Relaxed structures: Rb2AgNbS4

Films of Rb2AgNbS4 with (010) faces were cut to different thicknesses. Each has the bulk's composition, and bare surfaces. The in-plane lattice was held at the bulk's, and all atoms relaxed.

Rb2AgNbS4 (Fddd), relaxed in HSE06:
{"group": "Fddd", "origin": 2, "cell": {"a": 5.976, "b": 13.889, "c": 23.92}, "sites": [["Ag", "8b", 0.125, 0.125, 0.625], ["Nb", "8a", 0.125, 0.125, 0.125], ["Rb", "16g", 0.125, 0.125, 0.3043], ["S", "32h", 0.0876, 0.2771, 0.4303]]}

Rb2AgNbS4 (Fddd), relaxed in r2SCAN+D3(BJ)-ATM:
{"group": "Fddd", "origin": 2, "cell": {"a": 5.915, "b": 13.522, "c": 23.357}, "sites": [["Ag", "8b", 0.125, 0.125, 0.625], ["Nb", "8a", 0.125, 0.125, 0.125], ["Rb", "16g", 0.125, 0.125, 0.3055], ["S", "32h", 0.0911, 0.2742, 0.4319]]}

The (010) surface of Rb2AgNbS4 (Fddd), 6.8 Å film, relaxed in HSE06:
16
Lattice="12.33 -0.0007 0 -1.4476 5.7975 0 0 0 19.0949" pbc="T T F"
S 7.083 2.038 6.908
S 3.799 3.759 6.908
Rb 1.623 1.624 8.021
Rb 9.26 4.173 8.021
Ag 6.165 0 8.058
Nb 5.441 2.898 8.205
S 10.693 1.333 9.477
S 0.19 4.464 9.477
S 4.528 1.333 9.618
S 6.355 4.464 9.618
Nb -0.724 2.899 10.89
Ag 0 0 11.037
Rb 7.788 1.623 11.074
Rb 3.095 4.174 11.074
S 0.918 2.038 12.187
S 9.964 3.758 12.187

The (010) surface of Rb2AgNbS4 (Fddd), 6.8 Å film, relaxed in PBEsol:
16
Lattice="12.0446 0 0 -1.4138 5.662 0 0 0 19.0949" pbc="T T F"
S 6.944 1.934 6.917
S 3.687 3.728 6.917
Rb 1.556 1.609 8.002
Rb 9.075 4.053 8.002
Ag 6.022 0 8.152
Nb 5.315 2.831 8.219
S 10.4 1.273 9.46
S 0.23 4.389 9.46
S 4.378 1.273 9.635
S 6.253 4.389 9.635
Ag 0 0 10.943
Nb -0.707 2.831 10.876
Rb 7.578 1.609 11.093
Rb 3.053 4.053 11.093
S 0.921 1.934 12.178
S 9.71 3.728 12.178

The (010) surface of Rb2AgNbS4 (Fddd), 6.8 Å film, relaxed in r2SCAN:
16
Lattice="12.2177 -0.0104 0 -1.439 5.7629 0 0 0 19.0949" pbc="T T F"
S 7.033 1.992 6.902
S 3.746 3.761 6.902
Rb 1.579 1.615 7.996
Rb 9.2 4.137 7.996
Ag 6.109 -0.005 8.101
Nb 5.389 2.876 8.203
S 10.567 1.308 9.468
S 0.212 4.444 9.468
S 4.458 1.314 9.627
S 6.321 4.439 9.627
Nb -0.719 2.881 10.892
Ag 0 0 10.994
Rb 7.688 1.61 11.099
Rb 3.091 4.143 11.099
S 0.924 1.997 12.192
S 9.855 3.755 12.192

The (010) surface of Rb2AgNbS4 (Fddd), 10.1 Å film, relaxed in HSE06:
24
Lattice="12.33 -0.0007 0 -1.4476 5.7975 0 0 0 22.4711" pbc="T T F"
S 7.117 2.063 6.576
S 3.765 3.733 6.576
Ag 6.165 0 7.707
Nb 5.441 2.898 7.853
Rb 1.635 1.72 8.021
Rb 9.247 4.077 8.021
S 4.538 1.308 9.25
S 6.344 4.488 9.25
S 10.646 1.35 9.859
S 0.237 4.447 9.859
Ag 0 0 11.236
Rb 7.318 1.827 11.236
Nb -0.724 2.899 11.236
Rb 3.565 3.97 11.236
S 0.852 1.984 12.612
S 10.031 3.813 12.612
S 4.621 0.979 13.221
S 6.262 4.818 13.221
Rb 10.078 0.748 14.45
Rb 0.804 5.048 14.45
Nb 6.165 0 14.618
Ag 5.441 2.898 14.764
S 7.252 1.525 15.895
S 3.631 4.272 15.895

The (010) surface of Rb2AgNbS4 (Fddd), 10.1 Å film, relaxed in PBEsol:
24
Lattice="12.0446 0 0 -1.4138 5.662 0 0 0 22.4711" pbc="T T F"
S 6.981 1.964 6.66
S 3.649 3.698 6.66
Ag 6.022 0 7.86
Nb 5.315 2.831 7.941
Rb 1.554 1.688 8.07
Rb 9.077 3.974 8.07
S 4.394 1.243 9.339
S 6.237 4.419 9.339
S 10.377 1.275 9.857
S 0.254 4.387 9.857
Ag 0 0 11.236
Rb 7.164 1.789 11.236
Nb -0.707 2.831 11.236
Rb 3.467 3.873 11.236
S 0.873 1.909 12.614
S 9.758 3.753 12.614
S 4.462 0.969 13.132
S 6.168 4.693 13.132
Rb 9.879 0.759 14.401
Rb 0.751 4.903 14.401
Nb 6.022 0 14.53
Ag 5.315 2.831 14.612
S 7.085 1.548 15.811
S 3.546 4.114 15.811

The (010) surface of Rb2AgNbS4 (Fddd), 10.1 Å film, relaxed in r2SCAN:
24
Lattice="12.2177 -0.0104 0 -1.439 5.7629 0 0 0 22.4711" pbc="T T F"
S 7.073 2.025 6.608
S 3.706 3.727 6.608
Ag 6.109 -0.005 7.766
Nb 5.389 2.876 7.888
Rb 1.579 1.691 8.031
Rb 9.199 4.061 8.031
S 4.476 1.281 9.291
S 6.303 4.472 9.291
S 10.533 1.315 9.851
S 0.246 4.437 9.851
Ag 0 0 11.236
Rb 7.265 1.814 11.236
Nb -0.719 2.881 11.236
Rb 3.513 3.938 11.236
S 0.864 1.962 12.62
S 9.915 3.79 12.62
S 4.553 0.974 13.18
S 6.226 4.779 13.18
Rb 10.029 0.74 14.44
Rb 0.75 5.013 14.44
Nb 6.109 -0.005 14.583
Ag 5.389 2.876 14.705
S 7.195 1.537 15.863
S 3.584 4.215 15.863

The (010) surface of Rb2AgNbS4 (Fddd), 13.5 Å film, relaxed in HSE06:
32
Lattice="12.33 -0.0007 0 -1.4476 5.7975 0 0 0 25.8473" pbc="T T F"
S 7.094 2.047 6.671
S 3.788 3.75 6.671
Ag 6.165 0 7.828
Rb 1.642 1.665 7.938
Rb 9.24 4.132 7.938
Nb 5.441 2.898 7.962
S 4.527 1.32 9.366
S 6.356 4.476 9.366
S 10.667 1.335 9.566
S 0.215 4.462 9.566
Nb -0.724 2.899 10.943
Ag 0 0 11.028
Rb 7.467 1.683 11.169
Rb 3.416 4.114 11.169
S 0.886 2.017 12.292
S 9.997 3.78 12.292
S 4.556 0.882 13.556
S 6.327 4.915 13.556
Rb 10.304 1.214 14.678
Rb 0.578 4.582 14.678
Ag 5.441 2.898 14.819
Nb 6.165 0 14.904
S 7.104 1.563 16.281
S 3.778 4.234 16.281
S 0.915 1.578 16.481
S 9.968 4.219 16.481
Nb 0 0 17.885
Rb 3.799 1.233 17.909
Rb 7.083 4.563 17.909
Ag -0.724 2.899 18.019
S 10.677 0.851 19.177
S 0.205 4.946 19.177

The (010) surface of Rb2AgNbS4 (Fddd), 13.5 Å film, relaxed in PBEsol:
32
Lattice="12.0446 0 0 -1.4138 5.662 0 0 0 25.8473" pbc="T T F"
S 6.957 1.946 6.792
S 3.674 3.716 6.792
Ag 6.022 0 8.022
Rb 1.57 1.642 8.024
Rb 9.061 4.02 8.024
Nb 5.315 2.831 8.089
S 4.381 1.255 9.493
S 6.25 4.407 9.493
S 10.378 1.27 9.637
S 0.252 4.392 9.637
Nb -0.707 2.831 11.014
Ag 0 0 11.05
Rb 7.268 1.681 11.26
Rb 3.363 3.981 11.26
S 0.894 1.919 12.366
S 9.737 3.743 12.366
S 4.421 0.912 13.481
S 6.209 4.75 13.481
Rb 10.092 1.15 14.587
Rb 0.538 4.512 14.587
Nb 6.022 0 14.834
Ag 5.315 2.831 14.797
S 6.982 1.561 16.21
S 3.649 4.101 16.21
S 0.935 1.576 16.355
S 9.696 4.086 16.355
Nb 0 0 17.758
Rb 3.746 1.189 17.823
Ag -0.707 2.831 17.825
Rb 6.885 4.473 17.823
S 10.403 0.885 19.055
S 0.228 4.777 19.055

The (010) surface of Rb2AgNbS4 (Fddd), 13.5 Å film, relaxed in r2SCAN:
32
Lattice="12.2177 -0.0104 0 -1.439 5.7629 0 0 0 25.8473" pbc="T T F"
S 7.047 2.004 6.722
S 3.732 3.749 6.722
Ag 6.109 -0.005 7.92
Rb 1.593 1.647 7.963
Nb 5.389 2.876 8.017
Rb 9.185 4.106 7.963
S 4.46 1.296 9.428
S 6.319 4.457 9.428
S 10.54 1.309 9.599
S 0.239 4.444 9.599
Ag 0 0 11.038
Nb -0.719 2.881 10.983
Rb 7.377 1.692 11.223
Rb 3.402 4.06 11.223
S 0.89 1.977 12.339
S 9.889 3.775 12.339
S 4.5 0.899 13.508
S 6.279 4.853 13.508
Rb 10.23 1.174 14.624
Rb 0.548 4.579 14.624
Ag 5.389 2.876 14.809
Nb 6.109 -0.005 14.864
S 7.067 1.557 16.248
S 3.712 4.195 16.248
S 0.929 1.58 16.419
S 9.849 4.172 16.419
Nb 0 0 17.83
Rb 3.796 1.229 17.884
Ag -0.719 2.881 17.928
Rb 6.983 4.523 17.884
S 10.56 0.862 19.125
S 0.218 4.89 19.125

The (010) surface of Rb2AgNbS4 (Fddd), 16.9 Å film, relaxed in HSE06:
40
Lattice="12.33 -0.0007 0 -1.4476 5.7975 0 0 0 29.2234" pbc="T T F"
S 7.108 2.057 6.559
S 3.774 3.74 6.559
Ag 6.165 0 7.698
Nb 5.441 2.898 7.841
Rb 1.633 1.683 7.923
Rb 9.249 4.114 7.923
S 4.534 1.313 9.241
S 6.348 4.484 9.241
S 10.663 1.341 9.645
S 0.22 4.456 9.645
Nb -0.724 2.899 11.026
Ag 0 0 11.081
Rb 7.414 1.75 11.102
Rb 3.468 4.047 11.102
S 0.871 2.005 12.389
S 10.012 3.791 12.389
S 4.563 0.911 13.267
S 6.32 4.886 13.267
Nb 6.165 0 14.612
Rb 10.287 1.029 14.612
Ag 5.441 2.898 14.612
Rb 0.595 4.768 14.612
S 7.151 1.557 15.957
S 3.732 4.24 15.957
S 0.988 1.538 16.835
S 9.895 4.259 16.835
Rb 4.24 0.957 18.121
Ag -0.724 2.899 18.142
Rb 6.642 4.84 18.121
Nb 0 0 18.197
S 10.765 0.93 19.578
S 0.117 4.866 19.578
S 6.987 1.926 19.982
S 3.896 3.871 19.982
Rb 1.509 2.181 21.3
Rb 9.374 3.616 21.3
Nb 5.441 2.898 21.382
Ag 6.165 0 21.525
S 4.365 1.372 22.664
S 6.517 4.425 22.664

The (010) surface of Rb2AgNbS4 (Fddd), 16.9 Å film, relaxed in PBEsol:
40
Lattice="12.0446 0 0 -1.4138 5.662 0 0 0 29.2234" pbc="T T F"
S 6.972 1.958 6.718
S 3.658 3.704 6.718
Ag 6.022 0 7.927
Rb 1.556 1.658 8.05
Nb 5.315 2.831 8.005
Rb 9.075 4.003 8.05
S 4.39 1.248 9.406
S 6.241 4.414 9.406
S 10.384 1.271 9.745
S 0.247 4.391 9.745
Nb -0.707 2.831 11.127
Ag 0 0 11.155
Rb 7.236 1.732 11.214
Rb 3.395 3.93 11.214
S 0.886 1.918 12.492
S 9.745 3.744 12.492
S 4.416 0.922 13.266
S 6.215 4.74 13.266
Nb 6.022 0 14.612
Rb 10.081 1.014 14.612
Ag 5.315 2.831 14.612
Rb 0.55 4.648 14.612
S 7.007 1.569 15.958
S 3.624 4.093 15.958
S 0.976 1.555 16.732
S 9.654 4.107 16.732
Rb 4.137 0.958 18.01
Rb 6.494 4.704 18.01
Nb 0 0 18.097
Ag -0.707 2.831 18.068
S 10.469 0.928 19.479
S 0.162 4.734 19.479
S 6.877 1.869 19.817
S 3.754 3.793 19.817
Rb 1.446 2.099 21.174
Nb 5.315 2.831 21.219
Rb 9.185 3.563 21.174
Ag 6.022 0 21.296
S 4.263 1.281 22.505
S 6.367 4.381 22.505

The (010) surface of Rb2AgNbS4 (Fddd), 16.9 Å film, relaxed in r2SCAN:
40
Lattice="12.2177 -0.0104 0 -1.439 5.7629 0 0 0 29.2234" pbc="T T F"
S 7.063 2.018 6.616
S 3.716 3.735 6.616
Ag 6.109 -0.005 7.785
Nb 5.389 2.876 7.901
Rb 1.579 1.665 7.964
Rb 9.199 4.088 7.964
S 4.471 1.286 9.308
S 6.308 4.466 9.308
S 10.543 1.31 9.689
S 0.236 4.443 9.689
Ag 0 0 11.116
Nb -0.719 2.881 11.077
Rb 7.339 1.751 11.154
Rb 3.44 4.002 11.154
S 0.879 1.973 12.447
S 9.899 3.779 12.447
S 4.497 0.914 13.261
S 6.281 4.838 13.261
Nb 6.109 -0.005 14.612
Rb 10.224 1.022 14.612
Ag 5.389 2.876 14.612
Rb 0.554 4.73 14.612
S 7.099 1.564 15.962
S 3.68 4.189 15.962
S 0.984 1.553 16.777
S 9.794 4.2 16.777
Nb 0 0 18.147
Rb 4.198 0.966 18.07
Ag -0.719 2.881 18.107
Rb 6.581 4.786 18.07
S 10.641 0.919 19.535
S 0.138 4.834 19.535
S 6.947 1.905 19.915
S 3.831 3.848 19.915
Rb 1.457 2.155 21.26
Nb 5.389 2.876 21.323
Rb 9.322 3.598 21.26
Ag 6.109 -0.005 21.438
S 4.316 1.332 22.608
S 6.463 4.421 22.608

The (010) surface of Rb2AgNbS4 (Fddd), 16.9 Å film, relaxed in r2SCAN+D3(BJ)-ATM:
40
Lattice="12.0475 -0.0403 0 -1.433 5.7392 0 0 0 29.2234" pbc="T T F"
S 6.979 1.987 6.683
S 3.636 3.712 6.683
Ag 6.024 -0.02 7.872
Rb 1.517 1.641 8.005
Nb 5.307 2.849 7.967
Rb 9.098 4.058 8.005
S 4.383 1.266 9.376
S 6.231 4.433 9.376
S 10.372 1.273 9.739
S 0.242 4.426 9.739
Nb -0.717 2.87 11.127
Ag 0 0 11.165
Rb 7.228 1.736 11.206
Rb 3.387 3.963 11.206
S 0.879 1.961 12.499
S 9.735 3.738 12.499
S 4.412 0.897 13.263
S 6.203 4.801 13.263
Nb 6.024 -0.02 14.612
Rb 10.102 0.998 14.612
Ag 5.307 2.849 14.612
Rb 0.513 4.701 14.612
S 7.015 1.547 15.96
S 3.599 4.151 15.96
S 0.981 1.552 16.725
S 9.633 4.147 16.725
Rb 4.136 0.964 18.017
Rb 6.479 4.735 18.017
Nb 0 0 18.096
Ag -0.717 2.87 18.059
S 10.47 0.883 19.484
S 0.145 4.816 19.484
S 6.867 1.886 19.847
S 3.747 3.813 19.847
Rb 1.393 2.134 21.219
Rb 9.221 3.565 21.219
Nb 5.307 2.849 21.256
Ag 6.024 -0.02 21.351
S 4.237 1.302 22.54
S 6.377 4.397 22.54
